Computed properties of Ta3As (Pm-3n)

This crystal was modelled from V3P (Pm-3n) by replacing P by As, then replacing V by Ta.

Structure relaxed by r2SCAN in our DFT code. Relaxed separately: the hybrid HSE06 (our DFT code), PBEsol (our DFT code) and the machine-learned potential MACE-MPA-0.

Computing times, on virtual CPUs of a shared AMD EPYC server
Method | k-points | One run
r2SCAN (our DFT code) | 8×8×8 | 45 s on 1 CPU
r2SCAN (VASP) | 8×8×8 | not given
PBEsol (our DFT code) | 8×8×8 | 31 s on 1 CPU
revTPSS (VASP) | 8×8×8 | not given
HSE06 (our DFT code) | 8×8×8 | 61 s on 8 CPUs
HSEsol (our DFT code) | 8×8×8 | 60 s on 8 CPUs
MACE-MPA-0 | n/a | under 1 s on 1 CPU
One run is the wall time to compute the 8-atom cell from scratch, at fixed geometry with those k-points, plus any analysis of its bands, orbitals and charges, which differs between methods.

HSE06 tends to make a metal's bands too wide and its moments too large, so a GGA is often nearer to measurement. The density of states is a broadened average over interpolated bands, and can be 20% or more from the value at the Fermi level itself.

Property | Method and value
Formation energy (eV/atom) | r2SCAN gives −0.214, HSE06 gives −0.286, PBEsol gives −0.214, MACE-MPA-0 gives −0.162
Volume per atom (Å³) | r2SCAN gives 16.87, HSE06 gives 16.81, PBEsol gives 16.59, MACE-MPA-0 gives 17.21
Bulk modulus (GPa) | HSE06 gives 204, PBEsol gives 206, MACE-MPA-0 gives 294
Density of states at E_F (states/eV per atom) | r2SCAN gives 0.41, HSE06 gives 0.32, PBEsol gives 0.44
Shear modulus (GPa) | HSE06 gives 99, PBEsol gives 95, MACE-MPA-0 gives 77
Debye temperature from elasticity (K) | HSE06 gives 330, PBEsol gives 323, MACE-MPA-0 gives 295
Highest phonon at Γ (cm⁻¹) | r2SCAN gives 236, HSE06 gives 239, PBEsol gives 239, MACE-MPA-0 gives 195

It has no band gap in r2SCAN, and the states at the Fermi level are mainly Ta d. It has none in HSE06 or HSEsol either.

At 0 K, r2SCAN finds no imaginary vibration at the zone centre.

The crystal is cubic (Pm-3n). Its primitive cell in POSCAR format:
Ta3As
1.0
5.1297 0 0
0 5.1297 0
0 0 5.1297
As Ta
2 6
Direct
0 0 0
0.5 0.5 0.5
0.25 0 0.5
0.75 0 0.5
0.5 0.75 0
0.5 0.25 0
0 0.5 0.75
0 0.5 0.25